Relaxed structures: ZrTi2S

In ZrTi2S, every Ti atom was replaced by V or Hf. Each began in the structure of ZrTi2S, and the atoms and the lattice relaxed within its symmetry.

ZrTi2S (Cmcm), relaxed in PBEsol (our DFT code):
{"group": "Cmcm", "cell": {"a": 3.458, "b": 9.584, "c": 7.653}, "sites": [["S", "4c", 0, 0.2363, 0.25], ["Ti", "8f", 0, 0.3546, 0.5492], ["Zr", "4c", 0, 0.0493, 0.75]]}

ZrTi2S (Cmcm), relaxed in BEEF-vdW (VASP):
{"group": "Cmcm", "cell": {"a": 3.495, "b": 9.701, "c": 7.77}, "sites": [["S", "4c", 0, 0.2355, 0.25], ["Ti", "8f", 0, 0.3551, 0.5483], ["Zr", "4c", 0, 0.0493, 0.75]]}

ZrTi2S (Cmcm), relaxed in r2SCAN+SOC (our DFT code):
{"group": "Cmcm", "cell": {"a": 3.49, "b": 9.678, "c": 7.752}, "sites": [["S", "4c", 0, 0.2352, 0.25], ["Ti", "8f", 0, 0.3549, 0.5477], ["Zr", "4c", 0, 0.0498, 0.75]]}

ZrTi2S (Cmcm), relaxed in HSE06 (our DFT code):
{"group": "Cmcm", "cell": {"a": 3.477, "b": 9.618, "c": 7.725}, "sites": [["S", "4c", 0, 0.2348, 0.25], ["Ti", "8f", 0, 0.3543, 0.5474], ["Zr", "4c", 0, 0.0508, 0.75]]}

ZrTi2S (Cmcm), relaxed in vdW-DF-cx (SIESTA):
{"group": "Cmcm", "cell": {"a": 3.46, "b": 9.643, "c": 7.715}, "sites": [["S", "4c", 0, 0.2354, 0.25], ["Ti", "8f", 0, 0.3556, 0.5482], ["Zr", "4c", 0, 0.0495, 0.75]]}

ZrV2S (Cmcm), relaxed in PBEsol (our DFT code):
{"group": "Cmcm", "cell": {"a": 3.312, "b": 9.489, "c": 7.301}, "sites": [["S", "4c", 0, 0.2427, 0.25], ["V", "8f", 0, 0.3423, 0.5533], ["Zr", "4c", 0, 0.0415, 0.75]]}

ZrV2S (Cmcm), relaxed in BEEF-vdW (VASP):
{"group": "Cmcm", "cell": {"a": 3.348, "b": 9.594, "c": 7.405}, "sites": [["S", "4c", 0, 0.2426, 0.25], ["V", "8f", 0, 0.3426, 0.5529], ["Zr", "4c", 0, 0.0409, 0.75]]}

ZrV2S (Cmcm), relaxed in r2SCAN+SOC (our DFT code):
{"group": "Cmcm", "cell": {"a": 3.331, "b": 9.575, "c": 7.399}, "sites": [["S", "4c", 0, 0.2429, 0.25], ["V", "8f", 0, 0.3412, 0.5524], ["Zr", "4c", 0, 0.0402, 0.75]]}

ZrV2S (Cmcm), relaxed in HSE06 (our DFT code):
{"group": "Cmcm", "cell": {"a": 3.301, "b": 9.536, "c": 7.372}, "sites": [["S", "4c", 0, 0.2433, 0.25], ["V", "8f", 0, 0.3392, 0.5515], ["Zr", "4c", 0, 0.0393, 0.75]]}

ZrHf2S (Cmcm), relaxed in PBEsol (our DFT code):
{"group": "Cmcm", "cell": {"a": 3.564, "b": 10.008, "c": 8.263}, "sites": [["Hf", "8f", 0, 0.3613, 0.5472], ["S", "4c", 0, 0.2301, 0.25], ["Zr", "4c", 0, 0.0585, 0.75]]}

ZrHf2S (Cmcm), relaxed in BEEF-vdW (VASP):
{"group": "Cmcm", "cell": {"a": 3.578, "b": 10.18, "c": 8.432}, "sites": [["Hf", "8f", 0, 0.3623, 0.5466], ["S", "4c", 0, 0.2278, 0.25], ["Zr", "4c", 0, 0.0602, 0.75]]}

ZrHf2S (Cmcm), relaxed in r2SCAN+SOC (our DFT code):
{"group": "Cmcm", "cell": {"a": 3.584, "b": 10.115, "c": 8.374}, "sites": [["Hf", "8f", 0, 0.3618, 0.5458], ["S", "4c", 0, 0.2274, 0.25], ["Zr", "4c", 0, 0.0598, 0.75]]}

ZrHf2S (Cmcm), relaxed in HSE06 (our DFT code):
{"group": "Cmcm", "cell": {"a": 3.589, "b": 10.113, "c": 8.38}, "sites": [["Hf", "8f", 0, 0.3619, 0.5456], ["S", "4c", 0, 0.2262, 0.25], ["Zr", "4c", 0, 0.0619, 0.75]]}

ZrHf2S (Cmcm), relaxed in vdW-DF-cx (SIESTA):
{"group": "Cmcm", "cell": {"a": 3.54, "b": 10.071, "c": 8.387}, "sites": [["Hf", "8f", 0, 0.3624, 0.5463], ["S", "4c", 0, 0.2284, 0.25], ["Zr", "4c", 0, 0.0594, 0.75]]}

ZrV2S (Cmcm), held on the lattice of ZrTi2S, relaxed in r2SCAN (our DFT code):
{"group": "Cmcm", "cell": {"a": 3.489, "b": 9.681, "c": 7.754}, "sites": [["S", "4c", 0, 0.2428, 0.25], ["V", "8f", 0, 0.3381, 0.5515], ["Zr", "4c", 0, 0.0407, 0.75]]}

ZrV2S (Cmcm), held on the lattice of ZrTi2S, relaxed in PBEsol (our DFT code):
{"group": "Cmcm", "cell": {"a": 3.458, "b": 9.584, "c": 7.653}, "sites": [["S", "4c", 0, 0.2426, 0.25], ["V", "8f", 0, 0.3393, 0.553], ["Zr", "4c", 0, 0.0422, 0.75]]}

ZrV2S (Cmcm), held on the lattice of ZrTi2S, relaxed in BEEF-vdW (VASP):
{"group": "Cmcm", "cell": {"a": 3.495, "b": 9.701, "c": 7.771}, "sites": [["S", "4c", 0, 0.2422, 0.25], ["V", "8f", 0, 0.3399, 0.5523], ["Zr", "4c", 0, 0.0415, 0.75]]}

ZrV2S (Cmcm), held on the lattice of ZrTi2S, relaxed in r2SCAN+SOC (our DFT code):
{"group": "Cmcm", "cell": {"a": 3.49, "b": 9.678, "c": 7.752}, "sites": [["S", "4c", 0, 0.2427, 0.25], ["V", "8f", 0, 0.3381, 0.5516], ["Zr", "4c", 0, 0.0408, 0.75]]}

ZrV2S (Cmcm), held on the lattice of ZrTi2S, relaxed in HSE06 (our DFT code):
{"group": "Cmcm", "cell": {"a": 3.477, "b": 9.618, "c": 7.725}, "sites": [["S", "4c", 0, 0.2427, 0.25], ["V", "8f", 0, 0.3359, 0.5503], ["Zr", "4c", 0, 0.0407, 0.75]]}
